Tetragonal V4Au5 from first principles

V4Au5 was modelled from V4Zn5 (I4/mmm) by replacing Zn by Au.

How was it computed?
We optimised the atoms and lattice with plane-wave PBEsol in Quantum ESPRESSO, keeping the symmetry. For comparison we relaxed it with the machine-learned potential PET-MAD-S 1.6.

Computing times, on virtual CPUs of a shared server
Method | k-points | One run
PBEsol (Quantum ESPRESSO) | 10×10×10 | 3.7 min on 8 CPUs
PET-MAD-S 1.6 | n/a | under 1 s on 1 CPU
One run is the wall time to compute the 9-atom cell from scratch, at fixed geometry with those k-points, plus any analysis of its bands, orbitals and charges, which differs between methods.

A machine-learned potential finds that this structure, once disturbed, distorts and gains at least 24 meV per atom. The density of states is a broadened average over interpolated bands, and can be 20% or more from the value at the Fermi level itself.

Where are the atoms?
data_V4Au5
_symmetry_space_group_name_H-M 'I4/mmm'
_symmetry_Int_Tables_number 139
_cell_length_a 9.039
_cell_length_b 9.039
_cell_length_c 3.374
_cell_angle_alpha 90
_cell_angle_beta 90
_cell_angle_gamma 90
loop_
_atom_site_label
_atom_site_fract_x
_atom_site_fract_y
_atom_site_fract_z
V1 0 0.354 0
Au1 0 0 0
Au2 0.3314 0.3314 0

What does the calculation predict?
Formation energy (eV/atom): PBEsol gives 0.010, PET-MAD-S 1.6 gives 0.043
Volume per atom (Å³): PBEsol gives 15.31, PET-MAD-S 1.6 gives 15.78
Bulk modulus (GPa): PET-MAD-S 1.6 gives 155
Density of states at E_F (states/eV per atom): PBEsol gives 0.79

It has no band gap in PBEsol, and the states at the Fermi level are mainly V d.

What is known of its stability?
At 0 K, PET-MAD-S 1.6 finds it unstable, with imaginary vibration at the zone centre (down to 30i cm⁻¹).